Relaxed structures: Ca2CuO3

Films of Ca2CuO3 with (100) faces were cut to different thicknesses. Each has the bulk's composition, and bare surfaces. The in-plane lattice was held at the bulk's, and all atoms relaxed.

The (100) surface of Ca2CuO3 (Immm), 4.8 Å film, relaxed in r2SCAN:
18
Lattice="12.0993 0 0 0 3.7847 0 0 0 16.2324" pbc="T T F"
Cu 6.05 1.892 6.379
O 6.05 0 6.58
Ca 2.086 1.892 6.613
O 4.143 1.892 6.592
O 7.956 1.892 6.592
Ca 10.013 1.892 6.613
Cu 0 0 8.116
O 1.976 0 8.116
Ca 4.409 0 8.116
Ca 7.69 0 8.116
O 10.123 0 8.116
O 0 1.892 8.116
Ca 2.086 1.892 9.619
O 4.143 1.892 9.64
O 7.956 1.892 9.64
Ca 10.013 1.892 9.619
O 6.05 0 9.652
Cu 6.05 1.892 9.854

The (100) surface of Ca2CuO3 (Immm), 4.8 Å film, relaxed in PBEsol:
18
Lattice="12.0036 0 0 0 3.7763 0 0 0 16.2324" pbc="T T F"
Cu 6.002 1.888 6.389
O 6.002 0 6.592
Ca 2.066 1.888 6.623
O 4.101 1.888 6.593
O 7.903 1.888 6.593
Ca 9.938 1.888 6.623
Cu 0 0 8.116
O 1.962 0 8.116
Ca 4.373 0 8.116
Ca 7.63 0 8.116
O 10.042 0 8.116
O 0 1.888 8.116
O 6.002 0 9.64
Ca 2.066 1.888 9.61
O 4.101 1.888 9.639
O 7.903 1.888 9.639
Ca 9.938 1.888 9.61
Cu 6.002 1.888 9.844

The (100) surface of Ca2CuO3 (Immm), 6.5 Å film, relaxed in r2SCAN:
24
Lattice="12.0993 0 0 0 3.7847 0 0 0 17.8487" pbc="T T F"
Ca 2.058 1.892 6.562
Cu 6.05 1.892 6.609
Ca 10.042 1.892 6.562
O 6.05 0 6.773
O 4.164 1.892 6.82
O 7.935 1.892 6.82
Cu 0 0 7.795
O 1.955 0 7.804
O 10.145 0 7.804
O 0 1.892 7.758
Ca 4.305 0 8.111
Ca 7.794 0 8.111
Ca 1.744 1.892 9.738
Ca 10.355 1.892 9.738
O 4.095 1.892 10.045
O 8.004 1.892 10.045
O 6.05 0 10.091
Cu 6.05 1.892 10.054
O 1.885 0 11.029
O 10.214 0 11.029
O 0 1.892 11.076
Cu 0 0 11.239
Ca 3.992 0 11.287
Ca 8.107 0 11.287

The (100) surface of Ca2CuO3 (Immm), 6.5 Å film, relaxed in PBEsol:
24
Lattice="12.0036 0 0 0 3.7763 0 0 0 17.8487" pbc="T T F"
Ca 2.034 1.888 6.574
Cu 6.002 1.888 6.62
Ca 9.969 1.888 6.574
O 6.002 0 6.774
O 4.124 1.888 6.826
O 7.879 1.888 6.826
Cu 0 0 7.803
O 1.944 0 7.8
O 10.06 0 7.8
O 0 1.888 7.776
Ca 4.272 0 8.108
Ca 7.732 0 8.108
Ca 1.73 1.888 9.74
Ca 10.273 1.888 9.74
O 4.058 1.888 10.049
Cu 6.002 1.888 10.046
O 7.946 1.888 10.049
O 6.002 0 10.073
O 1.878 0 11.023
O 10.126 0 11.023
O 0 1.888 11.075
Cu 0 0 11.228
Ca 3.968 0 11.275
Ca 8.036 0 11.275

The (100) surface of Ca2CuO3 (Immm), 8.1 Å film, relaxed in r2SCAN:
30
Lattice="12.0993 0 0 0 3.7847 0 0 0 19.4649" pbc="T T F"
Cu 6.05 1.892 6.431
O 6.05 0 6.614
Ca 2.05 1.892 6.624
O 4.138 1.892 6.64
O 7.961 1.892 6.64
Ca 10.049 1.892 6.624
Cu 0 0 7.992
O 1.944 0 7.992
Ca 4.342 0 8.039
Ca 7.757 0 8.039
O 10.156 0 7.992
O 0 1.892 8.023
O 6.05 0 9.732
Ca 1.852 1.892 9.732
O 4.096 1.892 9.732
Cu 6.05 1.892 9.732
O 8.003 1.892 9.732
Ca 10.247 1.892 9.732
Ca 4.342 0 11.426
Ca 7.757 0 11.426
O 0 1.892 11.442
Cu 0 0 11.473
O 1.944 0 11.473
O 10.156 0 11.473
Ca 2.05 1.892 12.841
O 4.138 1.892 12.825
O 7.961 1.892 12.825
Ca 10.049 1.892 12.841
O 6.05 0 12.851
Cu 6.05 1.892 13.034

The (100) surface of Ca2CuO3 (Immm), 8.1 Å film, relaxed in PBEsol:
30
Lattice="12.0036 0 0 0 3.7763 0 0 0 19.4649" pbc="T T F"
Cu 6.002 1.888 6.454
O 6.002 0 6.632
Ca 2.032 1.888 6.641
Ca 9.971 1.888 6.641
O 4.099 1.888 6.65
O 7.905 1.888 6.65
Cu 0 0 7.999
O 1.931 0 7.993
Ca 4.309 0 8.049
Ca 7.695 0 8.049
O 10.073 0 7.993
O 0 1.888 8.03
O 6.002 0 9.732
Ca 1.835 1.888 9.732
O 4.053 1.888 9.732
Cu 6.002 1.888 9.732
O 7.951 1.888 9.732
Ca 10.169 1.888 9.732
Ca 4.309 0 11.416
Ca 7.695 0 11.416
O 0 1.888 11.435
Cu 0 0 11.466
O 1.931 0 11.472
O 10.073 0 11.472
O 6.002 0 12.833
Ca 2.032 1.888 12.824
O 4.099 1.888 12.814
O 7.905 1.888 12.814
Ca 9.971 1.888 12.824
Cu 6.002 1.888 13.011

The (100) surface of Ca2CuO3 (Immm), 9.7 Å film, relaxed in r2SCAN:
36
Lattice="12.0993 0 0 0 3.7847 0 0 0 21.0811" pbc="T T F"
Cu 6.05 1.892 6.514
Ca 2.049 1.892 6.583
Ca 10.05 1.892 6.583
O 6.05 0 6.679
O 4.151 1.892 6.728
O 7.948 1.892 6.728
Cu 0 0 7.89
O 1.953 0 7.878
O 10.147 0 7.878
O 0 1.892 7.886
Ca 4.326 0 8.065
Ca 7.773 0 8.065
Ca 1.82 1.892 9.726
Ca 10.279 1.892 9.726
Cu 6.05 1.892 9.849
O 6.05 0 9.858
O 4.115 1.892 9.898
O 7.984 1.892 9.898
Cu 0 0 11.232
O 1.935 0 11.184
O 10.165 0 11.184
O 0 1.892 11.223
Ca 4.229 0 11.355
Ca 7.87 0 11.355
Ca 1.723 1.892 13.016
Ca 10.376 1.892 13.016
O 6.05 0 13.195
O 4.097 1.892 13.203
Cu 6.05 1.892 13.191
O 8.002 1.892 13.203
O 1.898 0 14.353
O 10.201 0 14.353
O 0 1.892 14.402
Ca 4.001 0 14.498
Ca 8.099 0 14.498
Cu 0 0 14.567

The (100) surface of Ca2CuO3 (Immm), 9.7 Å film, relaxed in PBEsol:
36
Lattice="12.0036 0 0 0 3.7763 0 0 0 21.0811" pbc="T T F"
Cu 6.002 1.888 6.538
Ca 2.029 1.888 6.605
Ca 9.974 1.888 6.605
O 6.002 0 6.697
O 4.113 1.888 6.742
O 7.891 1.888 6.742
Cu 0 0 7.903
O 1.94 0 7.88
O 10.064 0 7.88
O 0 1.888 7.899
Ca 4.292 0 8.076
Ca 7.712 0 8.076
Ca 1.803 1.888 9.737
Ca 10.201 1.888 9.737
O 6.002 0 9.855
O 4.075 1.888 9.903
Cu 6.002 1.888 9.851
O 7.929 1.888 9.903
Cu 0 0 11.23
O 1.927 0 11.179
O 10.076 0 11.179
O 0 1.888 11.226
Ca 4.199 0 11.344
Ca 7.804 0 11.344
Ca 1.71 1.888 13.005
Ca 10.293 1.888 13.005
O 6.002 0 13.182
O 4.062 1.888 13.201
Cu 6.002 1.888 13.178
O 7.941 1.888 13.201
O 1.889 0 14.339
O 10.114 0 14.339
O 0 1.888 14.384
Cu 0 0 14.543
Ca 3.973 0 14.476
Ca 8.031 0 14.476
